Monoclinic Cs3Na5Te8 from first principles

Cs3Na5Te8 was modelled from RbTe (Pbam) by replacing Rb by Na, then replacing 37.5% of the Na by Cs in an ordered pattern.

Method
Structure relaxed by PBEsol in the program VASP. Also run on that structure: G0W0@PBEsol (VASP).

Computing times, on virtual CPUs of a shared Intel Xeon server
Method | k-points | One run
PBEsol (VASP) | 4×4×3 | not given
r2SCAN (GPAW) | 4×4×3 | 13 min on 8 CPUs
HSE06 (VASP) | 2×2×2 | not given
sX-LDA (VASP) | 2×2×2 | not given
G0W0@PBEsol (VASP) | 2×2×2 | not given
evGW0@PBEsol (VASP) | 2×2×1 | not given
One run is the wall time to compute the 16-atom cell from scratch, at fixed geometry with those k-points, plus any analysis of its bands, orbitals and charges, which differs between methods.

An atom moved by 0.8 Å as the cell relaxed, so its bonds may not be those that it was built with. The cell's proportions changed by 55% as it relaxed. A machine-learned potential finds that this structure, once disturbed, distorts and gains at least 12 meV per atom. The G0W0@PBEsol gap is rough, as its basis and k-mesh aren't fully converged. Spin-orbit coupling is left out of the properties listed below, though the crystal holds Te.

Properties
Band gap (eV): PBEsol gives 0.51, G0W0@PBEsol gives 1.42
Formation energy (eV/atom): PBEsol gives −0.698
Volume per atom (Å³): PBEsol gives 37.17
Harmonic-mean electron mass (m_e): PBEsol gives 0.353

In PBEsol the gap is indirect; the valence edge is mainly Te p; the conduction edge is mainly Te p. The self-consistent evGW0@PBEsol in the program VASP gives a band gap of 1.47 eV.

Stability
At 0 K, the machine-learned potential PET-OMat-S+D3(BJ) finds a vibration that is very soft or unstable.

Structure
The crystal is monoclinic (Cm). Its primitive cell in POSCAR format:
Cs3Na5Te8
1.0
-6.6487 0.1549 -4.7644
6.6487 -0.1549 -4.7644
0.2709 -9.393 0
Na Cs Te
5 3 8
Direct
0.8735 0.1265 0.8813
0.379 0.621 0.8598
0.0973 0.9027 0.6334
0.8719 0.1281 0.3719
0.376 0.624 0.3874
0.622 0.378 0.1208
0.1287 0.8713 0.1255
0.6325 0.3675 0.6196
0.6349 0.8738 0.6272
0.1262 0.3651 0.6272
0.2654 0.2121 0.3853
0.7879 0.7346 0.3853
0.4661 0.0117 0.8619
0.9883 0.5339 0.8619
0.6239 0.8737 0.1257
0.1263 0.3761 0.1257